Relaxed structures from a DFT study of interstitial Mn in ZrO2 (P21/c)

They can include metastable forms and reference structures, such as a clean host or a free molecule. Learned potentials proposed many of the starting structures, and made any amorphous part.

A periodic cell (MnO48Zr24, charge -3), relaxed in HSE06:
73
Lattice="6.0144 -5.2253 -5.2696 6.0144 5.2253 -5.2696 3.4302 0 10.5104" pbc="T T T"
O 8.463 0.842 -7.052
Zr 10.263 -0.204 -6.766
Zr 7.36 2.435 -6.39
Zr 7.374 -2.831 -6.3
O 9.135 -1.797 -6.166
O 10.925 1.279 -5.363
O 6.304 -1.188 -5.188
O 11.466 -1.242 -5.186
O 6.218 3.987 -5.184
O 8.258 -3.712 -4.626
O 8.088 1.872 -4.48
Zr 9.783 -2.414 -4.176
Zr 12.069 0.245 -3.796
Zr 6.904 0.372 -3.788
Mn 7.366 -2.213 -3.732
Zr 6.871 -4.869 -3.631
O 8.704 -0.657 -3.608
O 5.314 1.396 -2.78
O 10.508 1.37 -2.774
O 5.123 -3.958 -2.68
O 5.937 -1.293 -2.61
O 10.982 -1.326 -2.531
O 5.793 3.876 -2.533
O 2.56 0.862 -1.89
O 7.652 0.906 -1.867
O 12.834 0.879 -1.883
O 7.587 -4.595 -1.628
Zr 4.271 -0.216 -1.598
Zr 9.373 -0.239 -1.605
Zr 14.571 -0.222 -1.592
Zr 6.612 -2.833 -1.207
Zr 6.464 2.426 -1.117
O 3.079 -1.718 -0.855
O 8.275 3.392 -0.85
O 8.172 -1.593 -0.671
O 10.068 1.231 -0.169
O 4.969 1.255 -0.164
O 10.556 -1.292 0.084
O 5.386 -1.245 0.07
O 7.286 -3.495 0.809
O 7.255 1.726 0.79
O 12.378 1.691 0.763
Zr 8.984 -2.39 1.105
Zr 3.85 -2.35 1.072
Zr 8.974 2.824 1.055
Zr 6.064 0.221 1.493
Zr 11.204 0.207 1.497
O 2.679 -0.855 1.831
O 12.906 -0.882 1.788
O 7.792 4.328 1.764
O 7.77 -0.887 1.851
O 9.66 -3.913 2.464
O 4.538 1.296 2.514
O 9.631 1.351 2.46
O 5.01 -1.36 2.724
O 10.095 -1.345 2.697
O 10.13 3.877 2.7
O 6.848 0.904 3.412
Zr 3.395 -0.252 3.707
Zr 8.539 -0.221 3.699
Zr 5.652 -2.859 4.146
Zr 5.618 2.394 4.122
O 7.366 -1.731 4.427
O 7.328 3.517 4.414
O 9.112 -3.986 5.035
O 4.06 1.277 5.109
O 9.2 1.327 5.09
O 4.542 -1.274 5.353
O 6.399 1.734 6.012
Zr 8.206 -2.462 6.322
Zr 8.106 2.9 6.319
Zr 5.246 0.228 6.766
O 6.964 -0.884 7.049

A periodic cell (MnO48Zr24, charge +5, net moment 2 μB), relaxed in HSE06:
73
Lattice="6.0144 -5.2253 -5.2696 6.0144 5.2253 -5.2696 3.4302 0 10.5104" pbc="T T T"
O 8.537 0.925 -7.085
Zr 10.179 -0.242 -6.761
Zr 7.362 2.392 -6.373
O 9.04 -1.757 -6.025
O 10.957 1.227 -5.348
O 11.399 -1.355 -5.172
O 6.252 -1.25 -5.212
O 6.341 4.018 -5.144
O 8.103 -3.596 -4.454
O 8.207 1.79 -4.484
Zr 9.977 2.741 -4.159
Zr 9.886 -2.339 -4.105
Zr 12.104 0.143 -3.794
Zr 7.044 0.245 -3.815
Zr 6.645 -5.004 -3.562
O 8.711 -0.872 -3.463
O 5.412 1.336 -2.752
O 5.252 -3.845 -2.685
O 10.611 1.339 -2.718
O 5.987 -1.428 -2.647
O 11.031 -1.307 -2.516
O 5.788 3.886 -2.509
O 7.695 0.849 -1.872
O 7.639 -4.411 -1.814
Zr 4.571 -0.305 -1.831
O 12.933 0.929 -1.839
O 2.519 0.8 -1.645
Zr 9.424 -0.22 -1.514
Zr 6.645 2.457 -1.17
Zr 6.554 -2.841 -1.048
O 8.288 3.474 -0.925
O 8.281 -1.786 -0.822
O 3.12 -1.507 -0.735
O 10.036 1.281 -0.121
O 4.465 0.952 0.002
O 5.511 -1.342 0.063
O 10.575 -1.257 0.102
Mn 2.833 0.162 0.054
O 7.085 1.747 0.711
O 12.39 1.715 0.722
O 7.285 -3.525 0.869
Zr 9.004 -2.383 1.093
Zr 8.948 2.793 1.092
Zr 11.212 0.224 1.5
O 2.687 -0.723 1.644
Zr 6.097 0.163 1.577
O 7.81 -0.852 1.802
O 12.944 -0.87 1.833
O 7.822 4.313 1.827
O 9.712 -3.885 2.522
O 9.628 1.362 2.496
O 4.499 1.394 2.562
O 4.902 -1.309 2.72
O 10.113 -1.321 2.707
O 10.175 3.867 2.725
O 6.828 0.898 3.432
Zr 8.545 -0.177 3.704
Zr 3.425 -0.105 3.738
Zr 8.692 4.957 3.729
Zr 10.72 -2.717 4.114
Zr 5.547 -2.738 4.195
Zr 5.654 2.425 4.172
O 7.341 -1.759 4.379
O 7.387 3.564 4.471
O 9.278 1.317 5.127
O 9.212 -3.941 5.162
O 4.101 1.269 5.165
O 4.508 -1.257 5.382
O 6.412 1.724 6.111
Zr 8.103 -2.438 6.246
Zr 8.083 2.834 6.34
Zr 5.197 0.196 6.769
O 6.962 -0.898 7.05

A periodic cell (MnO48Zr24, charge +1, net moment 4 μB), relaxed in HSE06:
73
Lattice="6.0144 -5.2253 -5.2696 6.0144 5.2253 -5.2696 3.4302 0 10.5104" pbc="T T T"
O 8.507 0.845 -7.085
Zr 10.22 -0.227 -6.768
Zr 7.308 -2.768 -6.383
Zr 7.344 2.376 -6.394
O 9.061 -1.748 -6.068
O 10.936 1.257 -5.364
O 6.265 -1.259 -5.188
O 11.404 -1.27 -5.147
O 6.264 3.956 -5.141
O 8.14 1.747 -4.482
O 8.08 -3.457 -4.409
Zr 9.857 -2.377 -4.157
Zr 9.893 2.766 -4.168
Zr 6.98 0.225 -3.784
Zr 12.099 0.202 -3.736
Zr 6.757 -5.022 -3.588
O 8.694 -0.845 -3.466
O 5.404 1.349 -2.797
O 10.525 1.333 -2.754
O 5.27 -3.846 -2.697
O 5.917 -1.382 -2.586
O 10.985 -1.353 -2.521
O 5.781 3.874 -2.485
O 7.647 -4.376 -1.789
O 2.561 0.906 -1.838
O 7.677 0.862 -1.834
O 12.839 0.862 -1.829
Zr 4.43 -0.206 -1.695
Zr 9.411 -0.219 -1.532
Zr 14.561 -0.217 -1.549
Zr 6.501 -2.829 -1.08
Zr 6.516 2.395 -1.095
O 3.104 -1.768 -0.87
O 8.237 -1.755 -0.832
O 8.23 3.485 -0.823
O 4.92 1.267 -0.14
O 10.08 1.271 -0.14
Mn 2.591 0.003 -0.004
O 5.41 -1.275 0.079
O 10.55 -1.272 0.099
O 7.244 -3.48 0.819
O 7.245 1.746 0.799
O 12.395 1.752 0.79
Zr 8.975 -2.391 1.082
Zr 8.985 2.83 1.083
Zr 6.069 0.215 1.508
Zr 11.219 0.218 1.492
O 2.611 -0.908 1.827
O 7.792 -0.863 1.788
O 12.952 -0.865 1.794
O 7.812 4.351 1.812
O 9.662 -3.873 2.505
O 4.477 1.332 2.495
O 9.646 1.351 2.48
O 4.955 -1.354 2.723
O 10.106 -1.334 2.714
O 10.139 3.892 2.735
O 6.805 0.873 3.417
Zr 3.403 -0.222 3.729
Zr 8.532 -0.203 3.696
Zr 5.641 -2.836 4.147
Zr 5.632 2.393 4.146
O 7.372 -1.747 4.409
O 7.37 3.478 4.43
O 9.207 -3.952 5.149
O 4.063 1.263 5.135
O 9.227 1.268 5.107
O 4.539 -1.265 5.363
O 6.387 1.737 6.052
Zr 8.117 -2.399 6.308
Zr 8.1 2.829 6.324
Zr 5.199 0.22 6.769
O 6.969 -0.853 7.019

A periodic cell (MnO48Zr24, net moment 1 μB), relaxed in HSE06:
73
Lattice="6.0144 -5.2253 -5.2696 6.0144 5.2253 -5.2696 3.4302 0 10.5104" pbc="T T T"
O 8.517 0.898 -7.09
Zr 10.228 -0.208 -6.772
Zr 7.332 -2.826 -6.351
Zr 7.327 2.39 -6.358
O 9.061 -1.72 -6.058
O 10.945 1.273 -5.374
O 6.26 -1.273 -5.198
O 11.419 -1.246 -5.146
O 6.132 3.903 -5.128
O 8.129 1.761 -4.482
O 8.135 -3.481 -4.417
Zr 9.887 -2.345 -4.158
Zr 6.978 0.228 -3.798
Zr 6.755 -5.051 -3.677
Zr 12.099 0.239 -3.742
O 8.706 -0.836 -3.48
O 5.415 1.344 -2.8
O 10.543 1.361 -2.755
O 5.252 -3.858 -2.716
O 5.96 -1.399 -2.628
O 10.988 -1.347 -2.523
O 5.758 3.866 -2.482
O 7.645 -4.39 -1.826
O 7.68 0.862 -1.84
O 12.856 0.892 -1.846
Zr 4.452 -0.231 -1.669
O 2.618 0.872 -1.734
Zr 9.409 -0.216 -1.542
Zr 14.551 -0.235 -1.536
Zr 6.509 -2.837 -1.127
Zr 6.515 2.394 -1.111
O 8.278 -1.773 -0.853
O 3.043 -1.668 -0.799
O 8.229 3.49 -0.834
O 4.932 1.313 -0.138
O 10.069 1.27 -0.144
O 5.572 -1.311 0.035
O 10.552 -1.266 0.11
Mn 2.755 0.069 0.09
O 7.283 -3.513 0.792
O 7.249 1.733 0.782
O 12.39 1.728 0.766
Zr 3.894 -2.368 1.045
Zr 8.985 -2.394 1.079
Zr 8.965 2.824 1.085
Zr 6.036 0.206 1.496
Zr 11.213 0.227 1.504
O 2.561 -0.875 1.784
O 7.788 -0.887 1.79
O 12.918 -0.882 1.818
O 7.8 4.333 1.828
O 9.698 -3.898 2.517
O 4.464 1.345 2.498
O 9.637 1.347 2.48
O 10.105 -1.357 2.724
O 4.942 -1.319 2.715
O 10.127 3.882 2.751
O 6.804 0.883 3.4
Zr 3.371 -0.2 3.727
Zr 8.529 -0.225 3.686
Zr 5.628 -2.835 4.143
Zr 5.618 2.376 4.147
O 7.337 -1.718 4.426
O 7.306 3.487 4.446
O 9.15 -3.933 5.139
O 4.058 1.246 5.137
O 9.214 1.25 5.101
O 4.525 -1.267 5.379
O 6.367 1.695 6.067
Zr 8.126 -2.407 6.314
Zr 8.06 2.816 6.355
Zr 5.202 0.179 6.796
O 6.947 -0.895 7.059

A periodic cell (MnO48Zr24, charge +5, net moment 2 μB), relaxed in DD-RSH-CAM:
73
Lattice="6.0144 -5.2253 -5.2696 6.0144 5.2253 -5.2696 3.4302 0 10.5104" pbc="T T T"
O 8.523 0.923 -7.063
Zr 10.166 -0.246 -6.75
Zr 7.337 2.432 -6.386
O 9.034 -1.843 -6.064
O 10.981 1.22 -5.342
O 11.366 -1.369 -5.157
O 6.246 -1.216 -5.199
O 6.296 4.051 -5.137
O 8.207 1.821 -4.509
O 8.099 -3.619 -4.44
Zr 9.999 2.706 -4.177
Zr 9.886 -2.338 -4.087
Zr 7.063 0.284 -3.816
Zr 12.142 0.173 -3.726
Zr 6.603 -4.998 -3.571
O 8.707 -0.86 -3.492
O 10.579 1.323 -2.752
O 5.235 -3.863 -2.672
O 6.01 -1.448 -2.655
O 5.409 1.318 -2.735
O 10.993 -1.33 -2.502
O 5.77 3.888 -2.503
O 7.659 -4.419 -1.866
O 7.711 0.876 -1.898
O 12.9 0.904 -1.882
Zr 4.645 -0.358 -1.801
Zr 14.57 -0.211 -1.553
O 2.605 0.876 -1.598
Zr 9.425 -0.216 -1.516
Zr 6.641 2.469 -1.164
Zr 6.594 -2.886 -1.049
O 8.269 3.489 -0.915
O 8.281 -1.76 -0.81
O 3.106 -1.448 -0.733
O 10.072 1.271 -0.142
O 5.512 -1.361 0.041
O 4.479 0.94 0.005
O 10.566 -1.27 0.127
Mn 2.868 0.159 0.137
O 7.102 1.712 0.681
O 12.392 1.728 0.747
O 7.338 -3.564 0.779
Zr 9.003 -2.385 1.09
Zr 8.969 2.798 1.071
Zr 11.22 0.233 1.503
O 2.706 -0.735 1.643
Zr 6.106 0.149 1.58
O 7.785 -0.895 1.838
O 7.818 4.275 1.838
O 12.932 -0.872 1.851
O 9.801 -3.869 2.526
O 4.508 1.37 2.54
O 9.642 1.397 2.483
O 4.914 -1.348 2.708
O 10.076 -1.282 2.725
O 10.183 3.938 2.743
O 6.828 0.915 3.399
Zr 3.441 -0.138 3.72
Zr 8.523 -0.148 3.714
Zr 5.648 -2.853 4.136
Zr 10.631 -2.638 4.149
Zr 5.654 2.431 4.168
O 7.328 -1.68 4.454
O 7.386 3.506 4.489
O 4.107 1.255 5.134
O 9.288 1.337 5.123
O 9.188 -3.893 5.168
O 4.492 -1.268 5.363
O 6.417 1.687 6.1
Zr 8.064 -2.411 6.262
Zr 8.066 2.831 6.334
Zr 5.171 0.163 6.684
O 6.951 -0.891 7.127

A periodic cell (MnO48Zr24, charge +4, net moment 3 μB), relaxed in DD-RSH-CAM:
73
Lattice="6.0144 -5.2253 -5.2696 6.0144 5.2253 -5.2696 3.4302 0 10.5104" pbc="T T T"
O 8.539 0.946 -7.088
Zr 10.174 -0.235 -6.743
Zr 7.34 2.419 -6.382
O 9.023 -1.733 -6.006
O 10.972 1.233 -5.348
O 11.384 -1.361 -5.15
O 6.261 -1.24 -5.203
O 6.303 4.039 -5.131
O 8.1 -3.605 -4.47
O 8.207 1.795 -4.508
Zr 9.978 2.74 -4.173
Zr 9.886 -2.337 -4.101
Zr 7.06 0.258 -3.819
Zr 12.134 0.187 -3.726
Zr 6.64 -5.004 -3.565
O 8.698 -0.88 -3.452
O 5.424 1.33 -2.751
O 5.266 -3.849 -2.682
O 10.569 1.334 -2.75
O 5.98 -1.416 -2.648
O 10.995 -1.336 -2.504
O 5.783 3.897 -2.493
O 7.672 -4.396 -1.856
O 7.718 0.882 -1.894
O 12.885 0.896 -1.875
Zr 4.577 -0.305 -1.824
Zr 14.566 -0.206 -1.551
O 2.523 0.812 -1.633
Zr 9.431 -0.219 -1.516
Zr 6.649 2.463 -1.16
Zr 6.574 -2.861 -1.052
O 8.274 3.494 -0.909
O 8.272 -1.751 -0.808
O 3.115 -1.49 -0.734
O 10.076 1.276 -0.136
Mn 2.825 0.165 0.047
O 4.463 0.944 0
O 5.509 -1.35 0.054
O 10.566 -1.264 0.12
O 7.102 1.713 0.686
O 12.413 1.713 0.737
O 7.321 -3.55 0.778
Zr 9.001 -2.388 1.088
Zr 8.98 2.81 1.085
Zr 11.227 0.233 1.502
O 2.702 -0.721 1.633
Zr 6.102 0.152 1.579
O 7.791 -0.894 1.836
O 7.803 4.283 1.832
O 12.935 -0.883 1.858
O 9.735 -3.872 2.507
O 4.518 1.369 2.549
O 9.648 1.37 2.48
O 4.915 -1.337 2.724
O 10.101 -1.308 2.72
O 10.13 3.891 2.739
O 6.842 0.911 3.402
Zr 8.544 -0.182 3.711
Zr 3.446 -0.131 3.733
Zr 5.648 -2.847 4.148
Zr 10.711 -2.714 4.114
Zr 5.659 2.414 4.173
O 7.336 -1.693 4.444
O 7.388 3.505 4.494
O 4.114 1.264 5.146
O 9.288 1.32 5.115
O 9.201 -3.909 5.158
O 4.499 -1.262 5.395
O 6.418 1.696 6.108
Zr 8.101 -2.416 6.251
Zr 8.073 2.834 6.339
Zr 5.182 0.179 6.776
O 6.952 -0.907 7.094

A periodic cell (MnO48Zr24, charge +3, net moment 4 μB), relaxed in DD-RSH-CAM:
73
Lattice="6.0144 -5.2253 -5.2696 6.0144 5.2253 -5.2696 3.4302 0 10.5104" pbc="T T T"
O 8.543 0.932 -7.098
Zr 10.184 -0.23 -6.74
Zr 7.293 -2.733 -6.385
Zr 7.342 2.398 -6.392
O 9.03 -1.724 -6.015
O 10.964 1.254 -5.352
O 6.261 -1.251 -5.193
O 11.391 -1.308 -5.127
O 6.265 4.009 -5.111
O 8.114 -3.592 -4.468
O 8.198 1.76 -4.513
Zr 9.951 2.74 -4.166
Zr 9.894 -2.359 -4.128
Zr 7.049 0.242 -3.817
Zr 12.131 0.192 -3.724
Zr 6.647 -5.012 -3.551
O 8.697 -0.889 -3.447
O 5.433 1.331 -2.808
O 10.561 1.323 -2.753
O 5.267 -3.846 -2.68
O 5.962 -1.4 -2.618
O 10.988 -1.354 -2.501
O 5.775 3.888 -2.469
O 7.693 0.87 -1.87
O 12.88 0.9 -1.863
O 7.661 -4.38 -1.844
Zr 4.581 -0.247 -1.766
O 2.567 0.831 -1.67
Zr 9.422 -0.223 -1.52
Zr 14.559 -0.214 -1.542
Zr 6.558 -2.851 -1.054
Zr 6.554 2.394 -1.096
O 8.232 3.498 -0.867
O 8.253 -1.743 -0.8
O 3.1 -1.559 -0.761
O 4.85 1.164 -0.134
O 10.096 1.273 -0.147
Mn 2.713 0.081 0.033
O 5.46 -1.32 0.065
O 10.553 -1.268 0.12
O 7.235 1.726 0.749
O 12.417 1.723 0.749
O 7.301 -3.533 0.787
Zr 8.995 -2.386 1.093
Zr 8.983 2.824 1.075
Zr 6.093 0.201 1.523
Zr 11.229 0.232 1.495
O 2.649 -0.78 1.676
O 7.784 -0.893 1.823
O 7.812 4.31 1.844
O 12.94 -0.882 1.85
O 9.735 -3.869 2.513
O 4.502 1.339 2.501
O 9.665 1.366 2.471
O 4.908 -1.35 2.722
O 10.1 -1.314 2.726
O 10.136 3.898 2.757
O 6.831 0.911 3.392
Zr 3.417 -0.181 3.735
Zr 8.533 -0.186 3.696
Zr 5.648 -2.84 4.146
Zr 5.648 2.394 4.164
O 7.343 -1.694 4.448
O 7.368 3.504 4.485
O 4.096 1.257 5.13
O 9.279 1.302 5.092
O 9.209 -3.923 5.164
O 4.519 -1.259 5.389
O 6.407 1.7 6.089
Zr 8.1 -2.395 6.276
Zr 8.078 2.835 6.334
Zr 5.201 0.186 6.785
O 6.97 -0.882 7.095

A periodic cell (MnO48Zr24, charge +2, net moment 3 μB), relaxed in DD-RSH-CAM:
73
Lattice="6.0144 -5.2253 -5.2696 6.0144 5.2253 -5.2696 3.4302 0 10.5104" pbc="T T T"
O 8.544 0.907 -7.105
Zr 10.212 -0.221 -6.756
Zr 7.306 -2.751 -6.37
Zr 7.341 2.372 -6.388
O 9.047 -1.719 -6.034
O 10.961 1.274 -5.368
O 6.267 -1.271 -5.172
O 11.396 -1.268 -5.131
O 6.241 3.96 -5.114
O 8.147 -3.566 -4.474
O 8.181 1.724 -4.505
Zr 9.888 -2.368 -4.152
Zr 9.923 2.755 -4.17
Zr 7.016 0.224 -3.784
Zr 12.128 0.206 -3.734
Zr 6.723 -5.013 -3.596
O 8.684 -0.902 -3.436
O 5.423 1.335 -2.794
O 10.558 1.327 -2.765
O 5.294 -3.85 -2.701
O 5.921 -1.372 -2.57
O 10.987 -1.351 -2.504
O 5.79 3.895 -2.476
O 7.715 0.893 -1.871
O 12.88 0.901 -1.86
O 7.672 -4.352 -1.845
Zr 4.492 -0.209 -1.676
O 2.559 0.831 -1.703
Zr 9.422 -0.224 -1.527
Zr 14.56 -0.223 -1.537
Zr 6.534 -2.835 -1.076
Zr 6.553 2.399 -1.099
O 3.066 -1.654 -0.796
O 8.234 -1.722 -0.792
O 8.243 3.521 -0.84
O 4.971 1.269 -0.155
O 10.111 1.274 -0.149
Mn 2.6 0.003 0
O 5.417 -1.279 0.082
O 10.547 -1.27 0.12
O 7.29 -3.519 0.782
O 7.29 1.726 0.762
O 12.425 1.725 0.761
Zr 8.988 -2.386 1.089
Zr 8.998 2.836 1.081
Zr 6.098 0.227 1.508
Zr 11.236 0.229 1.497
O 2.641 -0.827 1.702
O 7.779 -0.897 1.829
O 12.942 -0.89 1.843
O 7.81 4.321 1.846
O 9.722 -3.865 2.508
O 4.513 1.338 2.481
O 9.671 1.354 2.474
O 4.922 -1.356 2.731
O 10.1 -1.323 2.736
O 10.13 3.892 2.76
O 6.835 0.908 3.393
Zr 3.418 -0.188 3.721
Zr 8.53 -0.202 3.705
Zr 5.656 -2.836 4.151
Zr 5.646 2.393 4.159
O 7.354 -1.702 4.458
O 7.353 3.503 4.478
O 4.09 1.259 5.121
O 9.263 1.272 5.101
O 9.227 -3.942 5.157
O 4.539 -1.256 5.389
O 6.401 1.707 6.079
Zr 8.11 -2.387 6.316
Zr 8.09 2.831 6.339
Zr 5.211 0.192 6.788
O 6.971 -0.871 7.086

A periodic cell (MnO48Zr24, charge +1, net moment 4 μB), relaxed in DD-RSH-CAM:
73
Lattice="6.0144 -5.2253 -5.2696 6.0144 5.2253 -5.2696 3.4302 0 10.5104" pbc="T T T"
O 8.532 0.899 -7.116
Zr 10.216 -0.216 -6.766
Zr 7.316 -2.808 -6.358
Zr 7.328 2.36 -6.387
O 9.042 -1.71 -6.037
O 10.951 1.278 -5.378
O 6.249 -1.279 -5.173
O 11.393 -1.256 -5.135
O 6.194 3.927 -5.12
O 8.139 -3.535 -4.473
O 8.159 1.71 -4.513
Zr 9.874 -2.362 -4.164
Zr 9.886 2.805 -4.192
Zr 6.985 0.214 -3.785
Zr 12.107 0.224 -3.742
Zr 6.75 -5.024 -3.631
O 8.67 -0.898 -3.436
O 5.415 1.338 -2.805
O 10.544 1.346 -2.775
O 5.283 -3.853 -2.71
O 5.903 -1.374 -2.573
O 10.972 -1.346 -2.511
O 5.771 3.885 -2.478
O 7.707 0.896 -1.875
O 12.862 0.905 -1.865
O 7.671 -4.342 -1.848
O 2.596 0.885 -1.772
Zr 4.437 -0.203 -1.653
Zr 9.408 -0.223 -1.535
Zr 14.548 -0.226 -1.54
Zr 6.512 -2.83 -1.096
Zr 6.54 2.397 -1.111
O 3.047 -1.689 -0.805
O 8.229 -1.722 -0.797
O 8.227 3.525 -0.82
O 4.989 1.296 -0.161
O 10.095 1.271 -0.157
Mn 2.588 0.001 -0.004
O 5.441 -1.291 0.078
O 10.536 -1.273 0.117
O 7.284 -3.523 0.774
O 7.29 1.718 0.761
O 12.403 1.718 0.755
Zr 8.979 -2.392 1.086
Zr 8.982 2.837 1.084
Zr 6.082 0.224 1.499
Zr 11.221 0.222 1.495
O 2.577 -0.886 1.761
O 7.769 -0.905 1.823
O 12.922 -0.899 1.836
O 7.79 4.319 1.846
O 9.704 -3.892 2.508
O 4.501 1.34 2.473
O 9.658 1.344 2.47
O 4.914 -1.336 2.72
O 10.087 -1.349 2.736
O 10.115 3.883 2.757
O 6.827 0.905 3.382
Zr 3.393 -0.196 3.716
Zr 8.524 -0.226 3.701
Zr 5.637 -2.834 4.143
Zr 5.634 2.385 4.144
O 7.332 -1.703 4.455
O 7.325 3.506 4.468
O 9.176 -3.935 5.149
O 4.075 1.26 5.116
O 9.24 1.255 5.093
O 4.526 -1.261 5.383
O 6.39 1.696 6.047
Zr 8.105 -2.397 6.325
Zr 8.075 2.826 6.34
Zr 5.208 0.194 6.782
O 6.944 -0.887 7.079

A periodic cell (MnO48Zr24, net moment 3 μB), relaxed in DD-RSH-CAM:
73
Lattice="6.0144 -5.2253 -5.2696 6.0144 5.2253 -5.2696 3.4302 0 10.5104" pbc="T T T"
O 8.519 0.884 -7.114
Zr 10.229 -0.213 -6.787
Zr 7.332 -2.8 -6.37
Zr 7.366 2.401 -6.373
O 9.053 -1.7 -6.05
O 10.949 1.269 -5.375
O 6.249 -1.264 -5.2
O 11.397 -1.253 -5.134
O 6.151 3.912 -5.138
O 8.148 1.719 -4.494
O 8.086 -3.377 -4.408
Zr 9.887 2.759 -4.175
Zr 9.853 -2.326 -4.145
Zr 6.973 0.219 -3.796
Zr 6.787 -5.04 -3.657
Zr 12.111 0.216 -3.737
O 8.7 -0.816 -3.444
O 10.548 1.332 -2.76
O 5.44 1.367 -2.826
O 5.25 -3.862 -2.71
O 5.983 -1.427 -2.626
O 10.965 -1.352 -2.503
O 5.755 3.867 -2.477
O 12.859 0.891 -1.865
O 7.663 -4.356 -1.822
Zr 4.439 -0.23 -1.79
O 2.571 0.901 -1.823
O 7.679 0.888 -1.846
Zr 9.391 -0.214 -1.528
Zr 14.557 -0.23 -1.54
Zr 6.496 -2.838 -1.112
Zr 6.496 2.392 -1.101
O 3.05 -1.718 -0.785
O 8.219 -1.727 -0.805
O 8.193 3.506 -0.8
O 10.085 1.272 -0.154
O 4.904 1.284 -0.127
O 5.406 -1.283 0.114
O 10.523 -1.273 0.118
Mn 2.927 0.162 0.132
O 12.407 1.704 0.748
O 7.27 -3.518 0.784
O 7.253 1.71 0.767
Zr 8.97 -2.396 1.085
Zr 8.969 2.823 1.083
Zr 6.075 0.207 1.515
Zr 11.218 0.223 1.498
O 2.636 -0.915 1.841
O 7.778 -0.893 1.811
O 12.912 -0.9 1.824
O 7.787 4.31 1.843
O 9.674 -3.891 2.5
O 4.482 1.331 2.485
O 9.653 1.345 2.462
O 10.09 -1.351 2.728
O 4.943 -1.348 2.749
O 10.112 3.886 2.746
O 6.821 0.898 3.391
Zr 3.377 -0.226 3.739
Zr 8.536 -0.219 3.699
Zr 5.65 -2.838 4.146
Zr 5.627 2.379 4.15
O 7.349 -1.724 4.424
O 7.303 3.51 4.456
O 9.17 -3.936 5.117
O 4.069 1.259 5.132
O 9.243 1.255 5.084
O 4.503 -1.272 5.384
O 6.396 1.686 6.025
Zr 8.144 -2.44 6.297
Zr 8.076 2.832 6.334
Zr 5.199 0.205 6.784
O 6.926 -0.924 7.007

A periodic cell (MnO48Zr24, charge -2, net moment 1 μB), relaxed in DD-RSH-CAM:
73
Lattice="6.0144 -5.2253 -5.2696 6.0144 5.2253 -5.2696 3.4302 0 10.5104" pbc="T T T"
O 8.507 0.831 -7.131
Zr 10.254 -0.204 -6.82
Zr 7.352 -2.828 -6.379
Zr 7.361 2.372 -6.39
O 9.076 -1.7 -6.074
O 10.968 1.252 -5.416
O 6.239 -1.259 -5.187
O 11.423 -1.231 -5.163
O 6.188 3.928 -5.172
O 8.108 1.691 -4.533
O 8.052 -3.354 -4.417
Zr 9.846 -2.23 -4.17
Zr 6.916 0.243 -3.768
Zr 12.095 0.26 -3.76
O 8.65 -0.793 -3.441
O 5.372 1.345 -2.792
O 10.54 1.354 -2.79
O 5.255 -3.86 -2.744
O 5.859 -1.371 -2.6
O 10.964 -1.287 -2.511
O 5.751 3.863 -2.504
O 7.651 -4.359 -1.893
O 7.675 0.894 -1.862
O 12.865 0.921 -1.886
O 2.522 0.899 -1.834
Zr 4.272 -0.254 -1.587
Zr 14.538 -0.235 -1.556
Zr 9.391 -0.191 -1.546
Zr 6.498 -2.827 -1.158
Zr 6.495 2.374 -1.087
O 3.093 -1.877 -0.914
O 8.258 -1.744 -0.85
O 8.177 3.455 -0.781
O 10.085 1.267 -0.164
O 4.901 1.292 -0.125
O 5.546 -1.366 0.015
O 10.538 -1.264 0.106
O 7.295 -3.538 0.737
O 12.421 1.692 0.749
O 7.262 1.696 0.762
Mn 3.4 0.382 0.922
Zr 3.863 -2.376 1.003
Zr 8.987 -2.413 1.064
Zr 8.94 2.843 1.058
Zr 6.053 0.166 1.523
Zr 11.221 0.219 1.487
Zr 0.783 0.183 1.556
O 2.477 -1.073 1.836
O 7.796 -0.964 1.836
O 12.925 -0.9 1.79
O 7.752 4.312 1.845
O 9.649 -3.895 2.484
O 9.655 1.338 2.458
O 4.482 1.435 2.473
O 10.122 -1.364 2.729
O 10.084 3.887 2.736
O 4.982 -1.367 2.77
O 6.835 0.893 3.407
Zr 3.361 -0.223 3.717
Zr 8.532 -0.235 3.688
Zr 5.619 -2.821 4.131
Zr 5.617 2.37 4.133
O 7.352 -1.722 4.446
O 7.304 3.509 4.451
O 9.208 -3.964 5.089
O 9.198 1.257 5.089
O 4.092 1.288 5.166
O 4.558 -1.316 5.396
O 6.399 1.697 6.029
Zr 8.108 -2.381 6.324
Zr 8.086 2.811 6.33
Zr 5.187 0.202 6.77
O 6.891 -0.916 7.046
